Relaxed structures: Cs2Se

One point defect at a time was put into Cs2Se: Cs vacancy (3-fold site); Se interstitial; H interstitial. The perfect cell has 24 atoms. Its lattice was held, and the atoms relaxed.

Cs2Se (Pnma), relaxed in PBEsol (VASP):
{"group": "Pnma", "cell": {"a": 8.8, "b": 5.447, "c": 10.691}, "sites": [["Cs", "4c", 0.0271, 0.75, 0.6725], ["Cs", "4c", 0.1454, 0.75, 0.0734], ["Se", "4c", 0.245, 0.75, 0.3877]]}

A neutral Cs vacancy (3-fold site) in Cs2Se (Pnma), 24-atom cell, spin-polarized, relaxed in PBEsol (VASP):
23
Lattice="-5.4468 8.8003 0.03 -5.4468 -8.8003 0.03 0.0588 0 10.6904" pbc="T T T"
Cs -6.805 -1.172 0.623
Cs -1.356 -1.456 0.963
Se -6.803 2.37 1.025
Se -1.353 2.023 1.577
Cs -4.278 -4.166 1.801
Cs -3.873 4.634 1.799
Cs -9.576 0.124 3.539
Cs -4.003 0.124 3.508
Se -6.787 -2.229 4.024
Cs -6.784 3.051 4.422
Se -6.785 6.533 4.385
Cs -6.782 -5.72 4.851
Cs -4.186 -3.194 6.278
Cs -3.916 5.607 6.276
Se -9.363 2.057 6.498
Se -4.183 2.057 6.469
Cs -6.769 -0.268 7.252
Cs -1.322 -0.278 7.277
Cs -6.761 4.245 8.746
Se -3.898 -2.014 9.514
Se -4.167 6.787 9.516
Cs -9.692 1.564 9.906
Cs -3.817 1.564 9.873

A neutral Se interstitial in Cs2Se (Pnma), 24-atom cell, relaxed in PBEsol (VASP):
25
Lattice="-5.4468 8.8003 0.03 -5.4468 -8.8003 0.03 0.0588 0 10.6904" pbc="T T T"
Cs -1.358 -1.352 0.702
Cs -6.805 -1.316 0.722
Se -1.356 2.113 1.021
Se -6.802 2.255 1.252
Cs -4.236 -4.281 1.631
Cs -3.916 4.519 1.63
Cs -9.417 0.32 3.349
Cs -4.164 0.32 3.32
Se -6.79 5.448 3.449
Se -6.786 -2.166 4.085
Cs -6.784 -5.821 4.503
Se -1.337 -1.218 4.494
Cs -6.783 2.412 4.752
Cs -3.924 -3.131 5.937
Cs -4.181 5.669 5.938
Se -4.118 -6.655 6.588
Se -3.98 2.145 6.587
Cs -6.769 -0.491 7.264
Cs -1.32 -0.078 7.621
Cs -6.761 -4.708 8.674
Cs -6.76 4.157 8.838
Se -4.063 -2.251 9.373
Se -4.004 6.549 9.373
Cs -9.385 1.248 9.908
Cs -4.124 1.248 9.879

A neutral H interstitial in Cs2Se (Pnma), 24-atom cell, spin-polarized, relaxed in PBEsol (VASP):
25
Lattice="-5.4468 8.8003 0.03 -5.4468 -8.8003 0.03 0.0588 0 10.6904" pbc="T T T"
Cs -6.804 -1.337 0.822
Cs -1.357 -1.335 0.852
Se -6.802 -6.524 1.242
H -6.802 4.121 1.19
Se -6.802 2.206 1.3
Cs -4.117 -4.095 1.903
Cs -4.032 4.705 1.902
Cs -9.525 0.258 3.601
Cs -4.053 0.258 3.57
Se -6.786 -2.138 4.187
Se -1.338 -2.056 4.264
Cs -6.783 -5.67 4.615
Cs -6.783 3.232 4.638
Cs -4.066 -3.081 6.185
Cs -4.036 5.719 6.185
Se -9.485 2.202 6.621
Se -4.06 2.202 6.591
Cs -6.769 -0.191 7.226
Cs -1.322 -0.19 7.266
Cs -6.76 -4.613 8.883
Cs -6.759 4.258 8.956
Se -4.051 -2.196 9.522
Se -9.461 -2.196 9.551
Cs -4.013 1.298 9.938
Cs -9.495 1.298 9.968
